Relaxed structures: In6Ga2PtO8

In In6Ga2PtO8, one In atom in 12 was replaced by Cd or Pb. All runs used one cell of 34 atoms, in which the atoms and the lattice relaxed.

In6Ga2PtO8 (Fm-3m), relaxed in r2SCAN+rVV10:
{"group": "Fm-3m", "cell": {"a": 9.997}, "sites": [["Ga", "8c", 0.25, 0.25, 0.25], ["In", "24e", 0, 0, 0.2536], ["O", "32f", 0.1412, 0.1412, 0.3588], ["Pt", "4a", 0, 0, 0]]}

Cd substituting for In in In6Ga2PtO8 (Fm-3m), 1 in 12, spin-polarized, relaxed in r2SCAN:
{"group": "Amm2", "cell": {"a": 10.059, "b": 10.057, "c": 10.003}, "sites": [["Cd", "2b", 0.5, 0, 0.2426], ["Ga", "8f", 0.2487, 0.2489, 0.7494], ["In", "2a", 0, 0, 0.2543], ["In", "2a", 0, 0, 0.746], ["In", "2b", 0.5, 0, 0.7603], ["In", "4c", 0.2461, 0, 0.4994], ["In", "4c", 0.2534, 0, 0.003], ["In", "4d", 0, 0.2465, 0.5004], ["In", "4e", 0.5, 0.246, 0.002], ["O", "8f", 0.1402, 0.1402, 0.6413], ["O", "8f", 0.1413, 0.1416, 0.3587], ["O", "8f", 0.3546, 0.1454, 0.1387], ["O", "8f", 0.3592, 0.1406, 0.8573], ["Pt", "2a", 0, 0, 0.0001], ["Pt", "2b", 0.5, 0, 0.5054]]}

Cd substituting for In in In6Ga2PtO8 (Fm-3m), 1 in 12, spin-polarized, relaxed in PBEsol (doubtful):
{"group": "Amm2", "cell": {"a": 10.053, "b": 10.047, "c": 9.997}, "sites": [["Cd", "2b", 0.5, 0, 0.2434], ["Ga", "8f", 0.2487, 0.2491, 0.7494], ["In", "2a", 0, 0, 0.254], ["In", "2a", 0, 0, 0.7461], ["In", "2b", 0.5, 0, 0.76], ["In", "4c", 0.2464, 0, 0.4991], ["In", "4c", 0.2533, 0, 0.0031], ["In", "4d", 0, 0.2467, 0.5002], ["In", "4e", 0.5, 0.2461, 0.0019], ["O", "8f", 0.14, 0.14, 0.6409], ["O", "8f", 0.141, 0.1413, 0.3589], ["O", "8f", 0.3556, 0.1449, 0.1389], ["O", "8f", 0.3597, 0.1406, 0.8576], ["Pt", "2a", 0, 0, 0.9999], ["Pt", "2b", 0.5, 0, 0.5053]]}

Cd substituting for In in In6Ga2PtO8 (Fm-3m), 1 in 12, spin-polarized, relaxed in r2SCAN+rVV10:
{"group": "Amm2", "cell": {"a": 10.028, "b": 10.025, "c": 9.969}, "sites": [["Cd", "2b", 0.5, 0, 0.2426], ["Ga", "8f", 0.2487, 0.2489, 0.7495], ["In", "2a", 0, 0, 0.2544], ["In", "2a", 0, 0, 0.746], ["In", "2b", 0.5, 0, 0.7601], ["In", "4c", 0.2462, 0, 0.4993], ["In", "4c", 0.2534, 0, 0.003], ["In", "4d", 0, 0.2465, 0.5004], ["In", "4e", 0.5, 0.246, 0.0019], ["O", "8f", 0.1401, 0.1401, 0.6412], ["O", "8f", 0.1412, 0.1415, 0.3588], ["O", "8f", 0.3548, 0.1453, 0.1387], ["O", "8f", 0.3592, 0.1405, 0.8574], ["Pt", "2a", 0, 0, 0.0001], ["Pt", "2b", 0.5, 0, 0.5052]]}

Pb substituting for In in In6Ga2PtO8 (Fm-3m), 1 in 12, spin-polarized, relaxed in r2SCAN:
{"group": "Amm2", "cell": {"a": 10.095, "b": 10.093, "c": 10.056}, "sites": [["Ga", "8f", 0.2458, 0.247, 0.7511], ["In", "2a", 0, 0, 0.2547], ["In", "2a", 0, 0, 0.7473], ["In", "2b", 0.5, 0, 0.7572], ["In", "4c", 0.2449, 0, 0.5023], ["In", "4c", 0.253, 0, 0.9989], ["In", "4d", 0, 0.2465, 0.5011], ["In", "4e", 0.5, 0.2453, 0.0003], ["O", "8f", 0.139, 0.1392, 0.642], ["O", "8f", 0.1412, 0.1415, 0.36], ["O", "8f", 0.3498, 0.1496, 0.137], ["O", "8f", 0.3583, 0.1413, 0.8573], ["Pb", "2b", 0.5, 0, 0.2424], ["Pt", "2a", 0, 0, 0.0008], ["Pt", "2b", 0.5, 0, 0.5026]]}

Pb substituting for In in In6Ga2PtO8 (Fm-3m), 1 in 12, spin-polarized, relaxed in PBEsol:
{"group": "Amm2", "cell": {"a": 10.085, "b": 10.081, "c": 10.054}, "sites": [["Ga", "8f", 0.2459, 0.2475, 0.7509], ["In", "2a", 0, 0, 0.2543], ["In", "2a", 0, 0, 0.7472], ["In", "2b", 0.5, 0, 0.7574], ["In", "4c", 0.2452, 0, 0.5023], ["In", "4c", 0.253, 0, 0.9984], ["In", "4d", 0, 0.2466, 0.5007], ["In", "4e", 0.5, 0.2454, 0.0002], ["O", "8f", 0.1389, 0.1393, 0.6414], ["O", "8f", 0.1409, 0.1409, 0.3602], ["O", "8f", 0.3513, 0.1479, 0.1376], ["O", "8f", 0.3584, 0.1415, 0.8577], ["Pb", "2b", 0.5, 0, 0.2434], ["Pt", "2a", 0, 0, 0.0005], ["Pt", "2b", 0.5, 0, 0.503]]}

Pb substituting for In in In6Ga2PtO8 (Fm-3m), 1 in 12, spin-polarized, relaxed in r2SCAN+rVV10:
{"group": "Amm2", "cell": {"a": 10.062, "b": 10.06, "c": 10.022}, "sites": [["Ga", "8f", 0.2457, 0.247, 0.7512], ["In", "2a", 0, 0, 0.2548], ["In", "2a", 0, 0, 0.7474], ["In", "2b", 0.5, 0, 0.7569], ["In", "4c", 0.245, 0, 0.5023], ["In", "4c", 0.253, 0, 0.9989], ["In", "4d", 0, 0.2465, 0.5012], ["In", "4e", 0.5, 0.2453, 0.0002], ["O", "8f", 0.1389, 0.1391, 0.6419], ["O", "8f", 0.1411, 0.1413, 0.3602], ["O", "8f", 0.3499, 0.1495, 0.137], ["O", "8f", 0.3585, 0.1412, 0.8574], ["Pb", "2b", 0.5, 0, 0.2422], ["Pt", "2a", 0, 0, 0.0009], ["Pt", "2b", 0.5, 0, 0.5022]]}
